Relaxed structures: SrCuSF

Films of SrCuSF with (100) faces were cut to different thicknesses. Each has the bulk's composition, and bare surfaces. The in-plane lattice was held at the bulk's, and all atoms relaxed.

SrCuSF (P4/nmm), relaxed in HSE06:
{"group": "P4/nmm", "origin": 2, "cell": {"a": 3.957, "c": 8.691}, "sites": [["Cu", "2a", 0.25, 0.75, 0], ["F", "2b", 0.25, 0.75, 0.5], ["S", "2c", 0.25, 0.25, 0.162], ["Sr", "2c", 0.25, 0.25, 0.6681]]}

SrCuSF (P4/nmm), relaxed in r2SCAN+D4:
{"group": "P4/nmm", "origin": 2, "cell": {"a": 3.921, "c": 8.634}, "sites": [["Cu", "2a", 0.25, 0.75, 0], ["F", "2b", 0.25, 0.75, 0.5], ["S", "2c", 0.25, 0.25, 0.161], ["Sr", "2c", 0.25, 0.25, 0.6695]]}

The (100) surface of SrCuSF (P4/nmm), 5.8 Å film, relaxed in HSE06:
12
Lattice="3.9573 0 0 0 8.6912 0 0 0 16.8978" pbc="T T F"
S 0 0.946 6.286
F 1.979 4.608 6.304
Sr 0 5.884 6.569
Cu 1.979 0.057 6.853
Cu 0 0.446 8.449
Sr 1.979 2.95 8.449
F 0 4.268 8.449
S 1.979 6.989 8.449
Cu 1.979 0.057 10.045
Sr 0 5.884 10.328
S 0 0.946 10.611
F 1.979 4.608 10.594

The (100) surface of SrCuSF (P4/nmm), 5.8 Å film, relaxed in PBEsol:
12
Lattice="3.8979 0 0 0 8.5513 0 0 0 16.8978" pbc="T T F"
S 0 0.885 6.279
F 1.949 4.515 6.329
Sr 0 5.831 6.563
Cu 1.949 0.043 6.933
Cu 0 0.453 8.449
Sr 1.949 2.933 8.449
F 0 4.242 8.449
S 1.949 6.862 8.449
Cu 1.949 0.043 9.965
Sr 0 5.831 10.335
S 0 0.885 10.619
F 1.949 4.515 10.569

The (100) surface of SrCuSF (P4/nmm), 5.8 Å film, relaxed in r2SCAN:
12
Lattice="3.9351 0 0 0 8.6628 0 0 0 16.8978" pbc="T T F"
S 0 0.893 6.276
F 1.968 4.563 6.329
Sr 0 5.888 6.552
Cu 1.968 0.049 6.94
Cu 0 0.509 8.449
Sr 1.968 2.986 8.449
F 0 4.295 8.449
S 1.968 6.944 8.449
Cu 1.968 0.049 9.958
Sr 0 5.888 10.345
S 0 0.893 10.621
F 1.968 4.563 10.569

The (100) surface of SrCuSF (P4/nmm), 5.8 Å film, relaxed in r2SCAN+D4:
12
Lattice="3.9206 0 0 0 8.6342 0 0 0 16.8978" pbc="T T F"
S 0 0.909 6.28
F 1.96 4.539 6.329
Sr 0 5.865 6.55
Cu 1.96 0.05 6.936
Cu 0 0.494 8.449
Sr 1.96 2.967 8.449
F 0 4.284 8.449
S 1.96 6.925 8.449
Cu 1.96 0.05 9.962
Sr 0 5.865 10.347
S 0 0.909 10.618
F 1.96 4.539 10.569

The (100) surface of SrCuSF (P4/nmm), 9.7 Å film, relaxed in HSE06:
20
Lattice="3.9573 0 0 0 8.6912 0 0 0 20.7955" pbc="T T F"
F 1.979 4.828 6.146
S 0 0.962 6.401
Sr 0 6.038 6.563
Cu 1.979 0.059 6.911
Sr 1.979 2.891 8.168
F 0 4.283 8.232
Cu 0 0.078 8.594
S 1.979 7.092 8.578
Cu 1.979 0.025 10.398
S 0 1.482 10.398
F 1.979 4.144 10.398
Sr 0 5.601 10.398
Cu 0 0.078 12.202
S 1.979 7.092 12.217
Sr 1.979 2.891 12.628
F 0 4.283 12.563
Cu 1.979 0.059 13.885
Sr 0 6.038 14.232
S 0 0.962 14.394
F 1.979 4.828 14.65

The (100) surface of SrCuSF (P4/nmm), 9.7 Å film, relaxed in PBEsol:
20
Lattice="3.8979 0 0 0 8.5513 0 0 0 20.7955" pbc="T T F"
F 1.949 4.73 6.206
S 0 0.893 6.427
Sr 0 5.983 6.593
Cu 1.949 0.035 7.024
Sr 1.949 2.851 8.18
F 0 4.234 8.25
Cu 0 0.097 8.64
S 1.949 6.973 8.632
Cu 1.949 0.031 10.398
S 0 1.489 10.398
F 1.949 4.057 10.398
Sr 0 5.519 10.398
Cu 0 0.097 12.155
S 1.949 6.973 12.164
F 0 4.234 12.545
Sr 1.949 2.851 12.615
Cu 1.949 0.035 13.772
Sr 0 5.983 14.202
S 0 0.893 14.369
F 1.949 4.73 14.59

The (100) surface of SrCuSF (P4/nmm), 9.7 Å film, relaxed in r2SCAN:
20
Lattice="3.9351 0 0 0 8.6628 0 0 0 20.7955" pbc="T T F"
F 1.968 4.768 6.205
S 0 0.903 6.397
Sr 0 6.044 6.572
Cu 1.968 0.042 6.998
Sr 1.968 2.904 8.152
F 0 4.286 8.241
Cu 0 0.144 8.614
S 1.968 7.062 8.604
Cu 1.968 0.006 10.398
S 0 1.501 10.398
F 1.968 4.118 10.398
Sr 0 5.578 10.398
Cu 0 0.144 12.181
S 1.968 7.062 12.192
Sr 1.968 2.904 12.643
F 0 4.286 12.554
Cu 1.968 0.042 13.798
Sr 0 6.044 14.224
S 0 0.903 14.398
F 1.968 4.768 14.591

The (100) surface of SrCuSF (P4/nmm), 9.7 Å film, relaxed in r2SCAN+D4:
20
Lattice="3.9206 0 0 0 8.6342 0 0 0 20.7955" pbc="T T F"
F 1.96 4.748 6.204
S 0 0.914 6.414
Sr 0 6.025 6.571
Cu 1.96 0.043 7.011
Sr 1.96 2.892 8.158
F 0 4.278 8.245
Cu 0 0.122 8.631
S 1.96 7.037 8.61
Cu 1.96 0.016 10.398
S 0 1.507 10.398
F 1.96 4.102 10.398
Sr 0 5.558 10.398
Cu 0 0.122 12.164
S 1.96 7.037 12.185
Sr 1.96 2.892 12.638
F 0 4.278 12.551
Cu 1.96 0.043 13.784
Sr 0 6.025 14.224
S 0 0.914 14.382
F 1.96 4.748 14.592

The (100) surface of SrCuSF (P4/nmm), 13.6 Å film, relaxed in HSE06:
28
Lattice="3.9573 0 0 0 8.6912 0 0 0 24.6933" pbc="T T F"
F 1.979 4.867 6.096
S 0 0.99 6.366
Sr 0 6.086 6.527
Cu 1.979 0.088 6.891
Sr 1.979 2.955 8.074
F 0 4.32 8.168
S 1.979 7.117 8.541
Cu 0 0.146 8.557
F 1.979 4.203 10.249
S 0 1.395 10.435
Sr 0 5.682 10.371
Cu 1.979 8.667 10.397
Sr 1.979 2.803 12.347
F 0 4.269 12.347
S 1.979 7.174 12.347
Cu 0 8.585 12.347
S 0 1.395 14.258
Sr 0 5.682 14.322
Cu 1.979 8.667 14.296
F 1.979 4.203 14.445
Cu 0 0.146 16.136
S 1.979 7.117 16.153
F 0 4.32 16.525
Sr 1.979 2.955 16.619
Cu 1.979 0.088 17.803
Sr 0 6.086 18.166
S 0 0.99 18.328
F 1.979 4.867 18.597

The (100) surface of SrCuSF (P4/nmm), 13.6 Å film, relaxed in PBEsol:
28
Lattice="3.8979 0 0 0 8.5513 0 0 0 24.6933" pbc="T T F"
F 1.949 4.759 6.183
S 0 0.922 6.413
Sr 0 6.019 6.583
Cu 1.949 0.064 7.018
Sr 1.949 2.909 8.126
F 0 4.271 8.226
Cu 0 0.163 8.614
S 1.949 6.992 8.614
F 1.949 4.129 10.279
Sr 0 5.614 10.402
Cu 1.949 8.532 10.399
S 0 1.379 10.464
Sr 1.949 2.742 12.347
F 0 4.202 12.347
S 1.949 7.095 12.347
Cu 0 8.455 12.347
S 0 1.379 14.23
Sr 0 5.614 14.291
Cu 1.949 8.532 14.294
F 1.949 4.129 14.415
Cu 0 0.163 16.079
S 1.949 6.992 16.079
F 0 4.271 16.468
Sr 1.949 2.909 16.567
Cu 1.949 0.064 17.675
Sr 0 6.019 18.11
S 0 0.922 18.28
F 1.949 4.759 18.511

The (100) surface of SrCuSF (P4/nmm), 13.6 Å film, relaxed in r2SCAN:
28
Lattice="3.9351 0 0 0 8.6628 0 0 0 24.6933" pbc="T T F"
F 1.968 4.81 6.152
S 0 0.923 6.356
Sr 0 6.095 6.543
Cu 1.968 0.064 6.987
Sr 1.968 2.973 8.061
F 0 4.324 8.189
Cu 0 0.268 8.562
S 1.968 7.075 8.572
F 1.968 4.174 10.253
Sr 0 5.664 10.381
Cu 1.968 8.628 10.354
S 0 1.379 10.465
Sr 1.968 2.786 12.347
F 0 4.248 12.347
S 1.968 7.166 12.347
Cu 0 8.53 12.347
S 0 1.379 14.228
Sr 0 5.664 14.312
Cu 1.968 8.628 14.339
F 1.968 4.174 14.44
Cu 0 0.268 16.131
S 1.968 7.075 16.121
F 0 4.324 16.505
Sr 1.968 2.973 16.633
Cu 1.968 0.064 17.706
Sr 0 6.095 18.15
S 0 0.923 18.337
F 1.968 4.81 18.541

The (100) surface of SrCuSF (P4/nmm), 13.6 Å film, relaxed in r2SCAN+D4:
28
Lattice="3.9206 0 0 0 8.6342 0 0 0 24.6933" pbc="T T F"
F 1.96 4.784 6.164
S 0 0.939 6.383
Sr 0 6.066 6.55
Cu 1.96 0.068 6.997
Sr 1.96 2.95 8.088
F 0 4.314 8.207
Cu 0 0.212 8.588
S 1.96 7.056 8.584
F 1.96 4.167 10.265
Sr 0 5.651 10.388
Cu 1.96 8.606 10.38
S 0 1.392 10.459
Sr 1.96 2.78 12.347
F 0 4.24 12.347
S 1.96 7.148 12.347
Cu 0 8.523 12.347
S 0 1.392 14.234
Sr 0 5.651 14.305
Cu 1.96 8.606 14.313
F 1.96 4.167 14.428
Cu 0 0.212 16.106
S 1.96 7.056 16.109
F 0 4.314 16.487
Sr 1.96 2.95 16.605
Cu 1.96 0.068 17.696
Sr 0 6.066 18.143
S 0 0.939 18.311
F 1.96 4.784 18.53

The (100) surface of SrCuSF (P4/nmm), 17.5 Å film, relaxed in HSE06:
36
Lattice="3.9573 0 0 0 8.6912 0 0 0 28.591" pbc="T T F"
F 1.979 4.89 6.063
S 0 1.011 6.338
Sr 0 6.111 6.497
Cu 1.979 0.108 6.865
Sr 1.979 2.98 8.034
F 0 4.342 8.132
Cu 0 0.164 8.53
S 1.979 7.138 8.513
F 1.979 4.222 10.206
Sr 0 5.701 10.346
S 0 1.411 10.409
Cu 1.979 8.682 10.372
Sr 1.979 2.819 12.294
F 0 4.281 12.303
S 1.979 7.2 12.318
Cu 0 8.615 12.33
S 0 1.339 14.296
F 1.979 4.272 14.296
Sr 0 5.738 14.296
Cu 1.979 8.624 14.296
Sr 1.979 2.819 16.297
F 0 4.281 16.288
S 1.979 7.2 16.273
Cu 0 8.615 16.261
S 0 1.411 18.182
Sr 0 5.701 18.245
Cu 1.979 8.682 18.219
F 1.979 4.222 18.385
Cu 0 0.164 20.061
S 1.979 7.138 20.078
F 0 4.342 20.459
Sr 1.979 2.98 20.557
Cu 1.979 0.108 21.726
Sr 0 6.111 22.094
S 0 1.011 22.253
F 1.979 4.89 22.528

The (100) surface of SrCuSF (P4/nmm), 17.5 Å film, relaxed in PBEsol:
36
Lattice="3.8979 0 0 0 8.5513 0 0 0 28.591" pbc="T T F"
F 1.949 4.777 6.181
S 0 0.939 6.416
Sr 0 6.038 6.584
Cu 1.949 0.08 7.022
Sr 1.949 2.929 8.118
F 0 4.288 8.222
Cu 0 0.178 8.617
S 1.949 7.008 8.616
F 1.949 4.143 10.27
Sr 0 5.627 10.407
Cu 1.949 8.548 10.4
S 0 1.396 10.465
Sr 1.949 2.758 12.332
F 0 4.218 12.341
S 1.949 7.115 12.343
Cu 0 8.484 12.347
S 0 1.309 14.296
F 1.949 4.218 14.296
Sr 0 5.683 14.296
Cu 1.949 8.49 14.296
F 0 4.218 16.25
S 1.949 7.115 16.248
Cu 0 8.484 16.244
Sr 1.949 2.758 16.259
S 0 1.396 18.126
Sr 0 5.627 18.184
Cu 1.949 8.548 18.191
F 1.949 4.143 18.321
Cu 0 0.178 19.974
S 1.949 7.008 19.975
F 0 4.288 20.369
Sr 1.949 2.929 20.473
Cu 1.949 0.08 21.569
Sr 0 6.038 22.007
S 0 0.939 22.175
F 1.949 4.777 22.41

The (100) surface of SrCuSF (P4/nmm), 17.5 Å film, relaxed in r2SCAN:
36
Lattice="3.9351 0 0 0 8.6628 0 0 0 28.591" pbc="T T F"
F 1.968 4.834 6.13
S 0 0.944 6.341
Sr 0 6.118 6.525
Cu 1.968 0.085 6.972
Sr 1.968 2.995 8.035
F 0 4.345 8.166
Cu 0 0.284 8.547
S 1.968 7.095 8.555
F 1.968 4.192 10.226
Cu 1.968 8.646 10.335
S 0 1.398 10.448
Sr 0 5.681 10.367
Sr 1.968 2.8 12.311
F 0 4.265 12.32
S 1.968 7.193 12.325
Cu 0 8.574 12.335
S 0 1.318 14.296
F 1.968 4.26 14.296
Sr 0 5.732 14.296
Cu 1.968 8.593 14.296
Sr 1.968 2.8 16.28
F 0 4.265 16.271
S 1.968 7.193 16.266
Cu 0 8.574 16.256
S 0 1.398 18.143
Sr 0 5.681 18.224
Cu 1.968 8.646 18.256
F 1.968 4.192 18.365
Cu 0 0.284 20.044
S 1.968 7.095 20.036
F 0 4.345 20.425
Sr 1.968 2.995 20.556
Cu 1.968 0.085 21.619
Sr 0 6.118 22.066
S 0 0.944 22.25
F 1.968 4.834 22.461

The (100) surface of SrCuSF (P4/nmm), 17.5 Å film, relaxed in r2SCAN+D4:
36
Lattice="3.9206 0 0 0 8.6342 0 0 0 28.591" pbc="T T F"
F 1.96 4.805 6.15
S 0 0.957 6.374
Sr 0 6.086 6.54
Cu 1.96 0.086 6.989
Sr 1.96 2.97 8.071
F 0 4.332 8.192
Cu 0 0.225 8.579
S 1.96 7.074 8.575
F 1.96 4.183 10.246
S 0 1.41 10.448
Sr 0 5.666 10.382
Cu 1.96 8.623 10.37
Sr 1.96 2.794 12.32
F 0 4.256 12.33
S 1.96 7.173 12.332
Cu 0 8.559 12.336
S 0 1.324 14.296
F 1.96 4.255 14.296
Sr 0 5.724 14.296
Cu 1.96 8.572 14.296
Sr 1.96 2.794 16.272
F 0 4.256 16.261
S 1.96 7.173 16.259
Cu 0 8.559 16.255
S 0 1.41 18.143
Sr 0 5.666 18.209
Cu 1.96 8.623 18.221
F 1.96 4.183 18.345
Cu 0 0.225 20.012
S 1.96 7.074 20.016
F 0 4.332 20.399
Sr 1.96 2.97 20.52
Cu 1.96 0.086 21.602
Sr 0 6.086 22.051
S 0 0.957 22.217
F 1.96 4.805 22.441
